Relaxed structures: Ni3Cu3Sn2

Hydrostatic pressure was applied to Ni3Cu3Sn2. The atoms and the lattice relaxed at each pressure.

Ni3Cu3Sn2 (Pm), relaxed in PBEsol (VASP):
{"group": "Pm", "cell": {"a": 4.603, "b": 4.254, "c": 5.325, "beta": 90.06}, "sites": [["Cu", "1a", 0.8442, 0, 0.7454], ["Cu", "1b", 0.1527, 0.5, 0.2567], ["Cu", "1b", 0.6969, 0.5, 0.9963], ["Ni", "1a", 0.3182, 0, 0.4989], ["Ni", "1a", 0.83, 0, 0.2496], ["Ni", "1b", 0.1689, 0.5, 0.7509], ["Sn", "1a", 0.3304, 0, 0.0023], ["Sn", "1b", 0.6587, 0.5, 0.4998]]}

Ni3Cu3Sn2 (Pm), at 2.5 GPa, relaxed in PBEsol (VASP):
{"group": "Pm", "cell": {"a": 4.577, "b": 4.235, "c": 5.298, "beta": 90.07}, "sites": [["Cu", "1a", 0.8436, 0, 0.7456], ["Cu", "1b", 0.1534, 0.5, 0.2563], ["Cu", "1b", 0.6961, 0.5, 0.9965], ["Ni", "1a", 0.3182, 0, 0.499], ["Ni", "1a", 0.8303, 0, 0.2496], ["Ni", "1b", 0.1687, 0.5, 0.7509], ["Sn", "1a", 0.3306, 0, 0.0022], ["Sn", "1b", 0.6591, 0.5, 0.4998]]}

Ni3Cu3Sn2 (Pm), at 5 GPa, relaxed in PBEsol (VASP):
{"group": "Pm", "cell": {"a": 4.551, "b": 4.219, "c": 5.274, "beta": 90.05}, "sites": [["Cu", "1a", 0.843, 0, 0.7458], ["Cu", "1b", 0.1544, 0.5, 0.2557], ["Cu", "1b", 0.6952, 0.5, 0.9969], ["Ni", "1a", 0.3183, 0, 0.4991], ["Ni", "1a", 0.8304, 0, 0.2496], ["Ni", "1b", 0.1685, 0.5, 0.7509], ["Sn", "1a", 0.3306, 0, 0.002], ["Sn", "1b", 0.6597, 0.5, 0.5]]}

Ni3Cu3Sn2 (Pm), at 10 GPa, relaxed in PBEsol (VASP):
{"group": "Pm", "cell": {"a": 4.507, "b": 4.188, "c": 5.229, "beta": 90.05}, "sites": [["Cu", "1a", 0.8421, 0, 0.7461], ["Cu", "1b", 0.1555, 0.5, 0.255], ["Cu", "1b", 0.694, 0.5, 0.9973], ["Ni", "1a", 0.3183, 0, 0.4992], ["Ni", "1a", 0.8308, 0, 0.2496], ["Ni", "1b", 0.1682, 0.5, 0.7509], ["Sn", "1a", 0.3308, 0, 0.0018], ["Sn", "1b", 0.6602, 0.5, 0.5]]}
